Relaxed structures: Cu2HgSnSe3Te

Biaxial strain was applied to Cu2HgSnSe3Te in the (010) plane. Positive strain is tensile. Indices refer to the conventional cell of the ordered crystal (Cm). On the tetragonal axes of the simpler crystal in which Se and Te aren't told apart, (010) is of the type {110}. The atoms and the rest of the lattice relaxed, so that the only stress is the imposed one.

Cu2HgSnSe3Te (Cm), relaxed in r2SCAN+D3(BJ)-ATM (our DFT code):
{"group": "Cm", "cell": {"a": 8.403, "b": 8.388, "c": 7.155, "beta": 125.46}, "sites": [["Cu", "4b", 0.4972, 0.2634, 0.999], ["Hg", "2a", 0.0053, 0.5, 0.5171], ["Se", "2a", 0.1123, 0, 0.2304], ["Se", "4b", 0.1461, 0.2424, 0.7932], ["Sn", "2a", 0.0193, 0, 0.5171], ["Te", "2a", 0.1162, 0.5, 0.2186]]}

Cu2HgSnSe3Te (Cm), relaxed in HSE06 (our DFT code):
{"group": "Cm", "cell": {"a": 8.488, "b": 8.439, "c": 7.207, "beta": 125.55}, "sites": [["Cu", "4b", 0.4974, 0.264, 0.999], ["Hg", "2a", 0.0052, 0.5, 0.5154], ["Se", "2a", 0.1156, 0, 0.24], ["Se", "4b", 0.1432, 0.2411, 0.7868], ["Sn", "2a", 0.0179, 0, 0.517], ["Te", "2a", 0.1199, 0.5, 0.2234]]}

Cu2HgSnSe3Te (Cm), relaxed in LDA (SIESTA):
{"group": "Cm", "cell": {"a": 8.37, "b": 8.364, "c": 7.124, "beta": 125.65}, "sites": [["Cu", "4b", 0.4959, 0.2639, 0.9983], ["Hg", "2a", 0.0082, 0.5, 0.5211], ["Se", "2a", 0.117, 0, 0.2278], ["Se", "4b", 0.1459, 0.2456, 0.7957], ["Sn", "2a", 0.0193, 0, 0.5147], ["Te", "2a", 0.1117, 0.5, 0.2159]]}

Cu2HgSnSe3Te (Cm), -0.5% biaxial strain in the (010) plane, relaxed in r2SCAN (our DFT code):
{"group": "Cm", "cell": {"a": 8.398, "b": 8.465, "c": 7.15, "beta": 125.45}, "sites": [["Cu", "4b", 0.498, 0.2633, 0.0004], ["Hg", "2a", 0.0058, 0.5, 0.5183], ["Se", "2a", 0.1115, 0, 0.2292], ["Se", "4b", 0.1457, 0.2422, 0.7922], ["Sn", "2a", 0.0194, 0, 0.5175], ["Te", "2a", 0.1156, 0.5, 0.2174]]}

Cu2HgSnSe3Te (Cm), -0.5% biaxial strain in the (010) plane, relaxed in PBEsol (our DFT code):
{"group": "Cm", "cell": {"a": 8.313, "b": 8.411, "c": 7.094, "beta": 125.38}, "sites": [["Cu", "4b", 0.4976, 0.2636, 0.0006], ["Hg", "2a", 0.0065, 0.5, 0.5198], ["Se", "2a", 0.1125, 0, 0.2252], ["Se", "4b", 0.1466, 0.2445, 0.7951], ["Sn", "2a", 0.02, 0, 0.5173], ["Te", "2a", 0.1123, 0.5, 0.2139]]}

Cu2HgSnSe3Te (Cm), -0.5% biaxial strain in the (010) plane, relaxed in r2SCAN+D3(BJ)-ATM (our DFT code):
{"group": "Cm", "cell": {"a": 8.361, "b": 8.427, "c": 7.119, "beta": 125.47}, "sites": [["Cu", "4b", 0.4977, 0.2635, 0.0002], ["Hg", "2a", 0.0063, 0.5, 0.5187], ["Se", "2a", 0.112, 0, 0.2291], ["Se", "4b", 0.1456, 0.2423, 0.7925], ["Sn", "2a", 0.0195, 0, 0.5173], ["Te", "2a", 0.1153, 0.5, 0.217]]}

Cu2HgSnSe3Te (Cm), -0.5% biaxial strain in the (010) plane, relaxed in HSE06 (our DFT code):
{"group": "Cm", "cell": {"a": 8.447, "b": 8.473, "c": 7.17, "beta": 125.55}, "sites": [["Cu", "4b", 0.4979, 0.264, 0.0001], ["Hg", "2a", 0.0057, 0.5, 0.5165], ["Se", "2a", 0.1151, 0, 0.2387], ["Se", "4b", 0.143, 0.2411, 0.7864], ["Sn", "2a", 0.018, 0, 0.5174], ["Te", "2a", 0.119, 0.5, 0.2219]]}

Cu2HgSnSe3Te (Cm), -0.5% biaxial strain in the (010) plane, relaxed in LDA (SIESTA):
{"group": "Cm", "cell": {"a": 8.33, "b": 8.41, "c": 7.088, "beta": 125.65}, "sites": [["Cu", "4b", 0.4962, 0.2639, 0.9999], ["Hg", "2a", 0.0096, 0.5, 0.5226], ["Se", "2a", 0.1168, 0, 0.2265], ["Se", "4b", 0.1451, 0.2455, 0.7948], ["Sn", "2a", 0.0198, 0, 0.5152], ["Te", "2a", 0.1111, 0.5, 0.214]]}

Cu2HgSnSe3Te (Cm), -1% biaxial strain in the (010) plane, relaxed in r2SCAN (our DFT code):
{"group": "Cm", "cell": {"a": 8.356, "b": 8.504, "c": 7.115, "beta": 125.45}, "sites": [["Cu", "4b", 0.4985, 0.2634, 0.0016], ["Hg", "2a", 0.0069, 0.5, 0.5199], ["Se", "2a", 0.1113, 0, 0.2279], ["Se", "4b", 0.1452, 0.2421, 0.7915], ["Sn", "2a", 0.0196, 0, 0.5177], ["Te", "2a", 0.1147, 0.5, 0.2158]]}

Cu2HgSnSe3Te (Cm), -1% biaxial strain in the (010) plane, relaxed in PBEsol (our DFT code):
{"group": "Cm", "cell": {"a": 8.272, "b": 8.452, "c": 7.058, "beta": 125.38}, "sites": [["Cu", "4b", 0.4981, 0.2636, 0.0019], ["Hg", "2a", 0.0075, 0.5, 0.5213], ["Se", "2a", 0.1121, 0, 0.2239], ["Se", "4b", 0.146, 0.2445, 0.7942], ["Sn", "2a", 0.0204, 0, 0.5178], ["Te", "2a", 0.1115, 0.5, 0.2123]]}

Cu2HgSnSe3Te (Cm), -1% biaxial strain in the (010) plane, relaxed in r2SCAN+D3(BJ)-ATM (our DFT code):
{"group": "Cm", "cell": {"a": 8.319, "b": 8.467, "c": 7.083, "beta": 125.47}, "sites": [["Cu", "4b", 0.4981, 0.2635, 0.0015], ["Hg", "2a", 0.0075, 0.5, 0.5204], ["Se", "2a", 0.1117, 0, 0.2278], ["Se", "4b", 0.145, 0.2422, 0.7917], ["Sn", "2a", 0.0198, 0, 0.5175], ["Te", "2a", 0.1144, 0.5, 0.2154]]}

Cu2HgSnSe3Te (Cm), -1% biaxial strain in the (010) plane, relaxed in HSE06 (our DFT code):
{"group": "Cm", "cell": {"a": 8.404, "b": 8.508, "c": 7.134, "beta": 125.55}, "sites": [["Cu", "4b", 0.4983, 0.264, 0.0012], ["Hg", "2a", 0.0066, 0.5, 0.5178], ["Se", "2a", 0.1148, 0, 0.2374], ["Se", "4b", 0.1426, 0.241, 0.786], ["Sn", "2a", 0.0183, 0, 0.5177], ["Te", "2a", 0.1181, 0.5, 0.2202]]}

Cu2HgSnSe3Te (Cm), -1% biaxial strain in the (010) plane, relaxed in LDA (SIESTA):
{"group": "Cm", "cell": {"a": 8.288, "b": 8.456, "c": 7.052, "beta": 125.65}, "sites": [["Cu", "4b", 0.4964, 0.2639, 0.0015], ["Hg", "2a", 0.0112, 0.5, 0.5242], ["Se", "2a", 0.1168, 0, 0.2252], ["Se", "4b", 0.1441, 0.2454, 0.7938], ["Sn", "2a", 0.0203, 0, 0.5156], ["Te", "2a", 0.1105, 0.5, 0.2121]]}

Cu2HgSnSe3Te (Cm), -1.5% biaxial strain in the (010) plane, relaxed in r2SCAN (our DFT code):
{"group": "Cm", "cell": {"a": 8.314, "b": 8.544, "c": 7.079, "beta": 125.45}, "sites": [["Cu", "4b", 0.4989, 0.2634, 0.0029], ["Hg", "2a", 0.008, 0.5, 0.5216], ["Se", "2a", 0.111, 0, 0.2266], ["Se", "4b", 0.1446, 0.242, 0.7907], ["Sn", "2a", 0.0198, 0, 0.518], ["Te", "2a", 0.1138, 0.5, 0.2142]]}

Cu2HgSnSe3Te (Cm), -1.5% biaxial strain in the (010) plane, relaxed in PBEsol (our DFT code):
{"group": "Cm", "cell": {"a": 8.23, "b": 8.495, "c": 7.023, "beta": 125.38}, "sites": [["Cu", "4b", 0.4986, 0.2636, 0.0033], ["Hg", "2a", 0.0085, 0.5, 0.5227], ["Se", "2a", 0.1118, 0, 0.2226], ["Se", "4b", 0.1454, 0.2445, 0.7934], ["Sn", "2a", 0.0208, 0, 0.5184], ["Te", "2a", 0.1107, 0.5, 0.2105]]}

Cu2HgSnSe3Te (Cm), -1.5% biaxial strain in the (010) plane, relaxed in r2SCAN+D3(BJ)-ATM (our DFT code):
{"group": "Cm", "cell": {"a": 8.277, "b": 8.508, "c": 7.048, "beta": 125.47}, "sites": [["Cu", "4b", 0.4986, 0.2635, 0.0029], ["Hg", "2a", 0.0087, 0.5, 0.5222], ["Se", "2a", 0.1115, 0, 0.2264], ["Se", "4b", 0.1444, 0.2421, 0.7908], ["Sn", "2a", 0.02, 0, 0.5178], ["Te", "2a", 0.1135, 0.5, 0.2137]]}

Cu2HgSnSe3Te (Cm), -1.5% biaxial strain in the (010) plane, relaxed in HSE06 (our DFT code):
{"group": "Cm", "cell": {"a": 8.362, "b": 8.544, "c": 7.098, "beta": 125.55}, "sites": [["Cu", "4b", 0.4987, 0.2641, 0.0024], ["Hg", "2a", 0.0076, 0.5, 0.5192], ["Se", "2a", 0.1146, 0, 0.2361], ["Se", "4b", 0.1422, 0.2409, 0.7854], ["Sn", "2a", 0.0185, 0, 0.5181], ["Te", "2a", 0.1172, 0.5, 0.2184]]}

Cu2HgSnSe3Te (Cm), -1.5% biaxial strain in the (010) plane, relaxed in LDA (SIESTA):
{"group": "Cm", "cell": {"a": 8.246, "b": 8.502, "c": 7.017, "beta": 125.65}, "sites": [["Cu", "4b", 0.4967, 0.264, 0.0031], ["Hg", "2a", 0.0128, 0.5, 0.5258], ["Se", "2a", 0.1167, 0, 0.2238], ["Se", "4b", 0.1431, 0.2453, 0.7928], ["Sn", "2a", 0.0209, 0, 0.516], ["Te", "2a", 0.1098, 0.5, 0.2101]]}

Cu2HgSnSe3Te (Cm), -1.5% biaxial strain in the (010) plane, other dimensions held, relaxed in r2SCAN (our DFT code):
{"group": "Cm", "cell": {"a": 8.314, "b": 8.428, "c": 7.079, "beta": 125.45}, "sites": [["Cu", "4b", 0.4976, 0.2636, 0.0009], ["Hg", "2a", 0.0072, 0.5, 0.5199], ["Se", "2a", 0.1122, 0, 0.2282], ["Se", "4b", 0.1452, 0.2424, 0.7922], ["Sn", "2a", 0.0198, 0, 0.5175], ["Te", "2a", 0.1149, 0.5, 0.2158]]}

Cu2HgSnSe3Te (Cm), -1.5% biaxial strain in the (010) plane, other dimensions held, relaxed in PBEsol (our DFT code):
{"group": "Cm", "cell": {"a": 8.23, "b": 8.37, "c": 7.023, "beta": 125.38}, "sites": [["Cu", "4b", 0.497, 0.2639, 0.0012], ["Hg", "2a", 0.0083, 0.5, 0.5213], ["Se", "2a", 0.1134, 0, 0.2245], ["Se", "4b", 0.1457, 0.2446, 0.7949], ["Sn", "2a", 0.0206, 0, 0.5173], ["Te", "2a", 0.1118, 0.5, 0.2122]]}

Cu2HgSnSe3Te (Cm), -1.5% biaxial strain in the (010) plane, other dimensions held, relaxed in r2SCAN+D3(BJ)-ATM (our DFT code):
{"group": "Cm", "cell": {"a": 8.277, "b": 8.388, "c": 7.048, "beta": 125.47}, "sites": [["Cu", "4b", 0.4972, 0.2638, 0.0007], ["Hg", "2a", 0.0081, 0.5, 0.5206], ["Se", "2a", 0.1128, 0, 0.2282], ["Se", "4b", 0.145, 0.2424, 0.7925], ["Sn", "2a", 0.0199, 0, 0.5171], ["Te", "2a", 0.1145, 0.5, 0.2153]]}

Cu2HgSnSe3Te (Cm), -1.5% biaxial strain in the (010) plane, other dimensions held, relaxed in HSE06 (our DFT code):
{"group": "Cm", "cell": {"a": 8.362, "b": 8.439, "c": 7.098, "beta": 125.55}, "sites": [["Cu", "4b", 0.4976, 0.2644, 0.0006], ["Hg", "2a", 0.0073, 0.5, 0.5185], ["Se", "2a", 0.1156, 0, 0.2372], ["Se", "4b", 0.1429, 0.2413, 0.787], ["Sn", "2a", 0.0182, 0, 0.5171], ["Te", "2a", 0.1176, 0.5, 0.2196]]}

Cu2HgSnSe3Te (Cm), -1.5% biaxial strain in the (010) plane, other dimensions held, relaxed in LDA (SIESTA):
{"group": "Cm", "cell": {"a": 8.246, "b": 8.365, "c": 7.017, "beta": 125.65}, "sites": [["Cu", "4b", 0.4933, 0.265, 0.0006], ["Hg", "2a", 0.0155, 0.5, 0.5249], ["Se", "2a", 0.1203, 0, 0.2273], ["Se", "4b", 0.1422, 0.245, 0.7945], ["Sn", "2a", 0.0213, 0, 0.5145], ["Te", "2a", 0.1115, 0.5, 0.2107]]}
